Relaxed structures: BaSr3Zn2

In BaSr3Zn2, every Sr atom was replaced by Ca, La or Eu. Each began in the structure of BaSr3Zn2, and the atoms and the lattice relaxed within its symmetry.

BaSr3Zn2 (P4mm), relaxed in PBEsol (our DFT code):
{"group": "P4mm", "cell": {"a": 3.927, "c": 14.202}, "sites": [["Ba", "1a", 0, 0, 0.0039], ["Sr", "1a", 0, 0, 0.2686], ["Sr", "1b", 0.5, 0.5, 0.5004], ["Sr", "1b", 0.5, 0.5, 0.7593], ["Zn", "1a", 0, 0, 0.6301], ["Zn", "1b", 0.5, 0.5, 0.1425]]}

BaSr3Zn2 (P4mm), relaxed in AM05 (Quantum ESPRESSO):
{"group": "P4mm", "cell": {"a": 3.948, "c": 14.276}, "sites": [["Ba", "1a", 0, 0, 0.0039], ["Sr", "1a", 0, 0, 0.269], ["Sr", "1b", 0.5, 0.5, 0.5], ["Sr", "1b", 0.5, 0.5, 0.759], ["Zn", "1a", 0, 0, 0.6299], ["Zn", "1b", 0.5, 0.5, 0.1431]]}

BaSr3Zn2 (P4mm), relaxed in HISS (our DFT code):
{"group": "P4mm", "cell": {"a": 4.062, "c": 14.745}, "sites": [["Ba", "1a", 0, 0, 0.006], ["Sr", "1a", 0, 0, 0.2673], ["Sr", "1b", 0.5, 0.5, 0.4992], ["Sr", "1b", 0.5, 0.5, 0.7588], ["Zn", "1a", 0, 0, 0.6301], ["Zn", "1b", 0.5, 0.5, 0.1435]]}

BaCa3Zn2 (P4mm), relaxed in PBEsol (our DFT code):
{"group": "P4mm", "cell": {"a": 3.743, "c": 13.414}, "sites": [["Ba", "1a", 0, 0, 0.0015], ["Ca", "1a", 0, 0, 0.2774], ["Ca", "1b", 0.5, 0.5, 0.4932], ["Ca", "1b", 0.5, 0.5, 0.7517], ["Zn", "1a", 0, 0, 0.6223], ["Zn", "1b", 0.5, 0.5, 0.1587]]}

BaCa3Zn2 (P4mm), relaxed in HISS (our DFT code):
{"group": "P4mm", "cell": {"a": 3.867, "c": 13.935}, "sites": [["Ba", "1a", 0, 0, 0.0021], ["Ca", "1a", 0, 0, 0.2797], ["Ca", "1b", 0.5, 0.5, 0.4921], ["Ca", "1b", 0.5, 0.5, 0.7504], ["Zn", "1a", 0, 0, 0.6214], ["Zn", "1b", 0.5, 0.5, 0.1592]]}

BaCa3Zn2 (P4mm), relaxed in HSE06 (our DFT code):
{"group": "P4mm", "cell": {"a": 3.853, "c": 13.876}, "sites": [["Ba", "1a", 0, 0, 0.0017], ["Ca", "1a", 0, 0, 0.2796], ["Ca", "1b", 0.5, 0.5, 0.4916], ["Ca", "1b", 0.5, 0.5, 0.7505], ["Zn", "1a", 0, 0, 0.6215], ["Zn", "1b", 0.5, 0.5, 0.16]]}

BaLa3Zn2 (P4mm), relaxed in AM05 (Quantum ESPRESSO):
{"group": "P4mm", "cell": {"a": 3.844, "c": 12.741}, "sites": [["Ba", "1a", 0, 0, 0.002], ["La", "1a", 0, 0, 0.2907], ["La", "1b", 0.5, 0.5, 0.4861], ["La", "1b", 0.5, 0.5, 0.7415], ["Zn", "1a", 0, 0, 0.6117], ["Zn", "1b", 0.5, 0.5, 0.173]]}

BaLa3Zn2 (P4mm), relaxed in r2SCAN (our DFT code):
{"group": "P4mm", "cell": {"a": 3.92, "c": 13.036}, "sites": [["Ba", "1a", 0, 0, 0.0057], ["La", "1a", 0, 0, 0.288], ["La", "1b", 0.5, 0.5, 0.4886], ["La", "1b", 0.5, 0.5, 0.7359], ["Zn", "1a", 0, 0, 0.61], ["Zn", "1b", 0.5, 0.5, 0.1766]]}

BaLa3Zn2 (P4mm), relaxed in HISS (our DFT code):
{"group": "P4mm", "cell": {"a": 3.952, "c": 13.271}, "sites": [["Ba", "1a", 0, 0, 0.0026], ["La", "1a", 0, 0, 0.2829], ["La", "1b", 0.5, 0.5, 0.4931], ["La", "1b", 0.5, 0.5, 0.7393], ["Zn", "1a", 0, 0, 0.6142], ["Zn", "1b", 0.5, 0.5, 0.1728]]}

BaLa3Zn2 (P4mm), relaxed in HSE06 (our DFT code):
{"group": "P4mm", "cell": {"a": 3.944, "c": 13.174}, "sites": [["Ba", "1a", 0, 0, 0.0016], ["La", "1a", 0, 0, 0.2851], ["La", "1b", 0.5, 0.5, 0.4919], ["La", "1b", 0.5, 0.5, 0.7388], ["Zn", "1a", 0, 0, 0.6137], ["Zn", "1b", 0.5, 0.5, 0.1737]]}

BaEu3Zn2 (P4mm), spin-polarized, relaxed in r2SCAN (our DFT code):
{"group": "P4mm", "cell": {"a": 3.883, "c": 13.461}, "sites": [["Ba", "1a", 0, 0, 0.0083], ["Eu", "1a", 0, 0, 0.2844], ["Eu", "1b", 0.5, 0.5, 0.4861], ["Eu", "1b", 0.5, 0.5, 0.747], ["Zn", "1a", 0, 0, 0.6141], ["Zn", "1b", 0.5, 0.5, 0.165]]}

BaEu3Zn2 (P4mm), spin-polarized, relaxed in HISS (our DFT code):
{"group": "P4mm", "cell": {"a": 3.996, "c": 14.276}, "sites": [["Ba", "1a", 0, 0, 0.0062], ["Eu", "1a", 0, 0, 0.2727], ["Eu", "1b", 0.5, 0.5, 0.4978], ["Eu", "1b", 0.5, 0.5, 0.7533], ["Zn", "1a", 0, 0, 0.6238], ["Zn", "1b", 0.5, 0.5, 0.151]]}

BaEu3Zn2 (P4mm), spin-polarized, relaxed in HSE06 (our DFT code):
{"group": "P4mm", "cell": {"a": 3.979, "c": 14.244}, "sites": [["Ba", "1a", 0, 0, 0.0053], ["Eu", "1a", 0, 0, 0.2731], ["Eu", "1b", 0.5, 0.5, 0.4974], ["Eu", "1b", 0.5, 0.5, 0.7539], ["Zn", "1a", 0, 0, 0.6251], ["Zn", "1b", 0.5, 0.5, 0.1501]]}

BaCa3Zn2 (P4mm), held on the lattice of BaSr3Zn2, relaxed in PBEsol (our DFT code):
{"group": "P4mm", "cell": {"a": 3.927, "c": 14.202}, "sites": [["Ba", "1a", 0, 0, 0.0096], ["Ca", "1a", 0, 0, 0.2758], ["Ca", "1b", 0.5, 0.5, 0.4947], ["Ca", "1b", 0.5, 0.5, 0.7452], ["Zn", "1a", 0, 0, 0.6201], ["Zn", "1b", 0.5, 0.5, 0.1595]]}

BaCa3Zn2 (P4mm), held on the lattice of BaSr3Zn2, relaxed in r2SCAN (our DFT code):
{"group": "P4mm", "cell": {"a": 3.996, "c": 14.601}, "sites": [["Ba", "1a", 0, 0, 0.0132], ["Ca", "1a", 0, 0, 0.2763], ["Ca", "1b", 0.5, 0.5, 0.4943], ["Ca", "1b", 0.5, 0.5, 0.741], ["Zn", "1a", 0, 0, 0.6179], ["Zn", "1b", 0.5, 0.5, 0.1623]]}

BaCa3Zn2 (P4mm), held on the lattice of BaSr3Zn2, relaxed in HISS (our DFT code):
{"group": "P4mm", "cell": {"a": 4.062, "c": 14.745}, "sites": [["Ba", "1a", 0, 0, 0.0101], ["Ca", "1a", 0, 0, 0.2779], ["Ca", "1b", 0.5, 0.5, 0.4952], ["Ca", "1b", 0.5, 0.5, 0.7445], ["Zn", "1a", 0, 0, 0.6198], ["Zn", "1b", 0.5, 0.5, 0.1574]]}

BaCa3Zn2 (P4mm), held on the lattice of BaSr3Zn2, relaxed in HSE06 (our DFT code):
{"group": "P4mm", "cell": {"a": 4.054, "c": 14.71}, "sites": [["Ba", "1a", 0, 0, 0.0105], ["Ca", "1a", 0, 0, 0.2781], ["Ca", "1b", 0.5, 0.5, 0.4945], ["Ca", "1b", 0.5, 0.5, 0.7437], ["Zn", "1a", 0, 0, 0.6195], ["Zn", "1b", 0.5, 0.5, 0.1586]]}
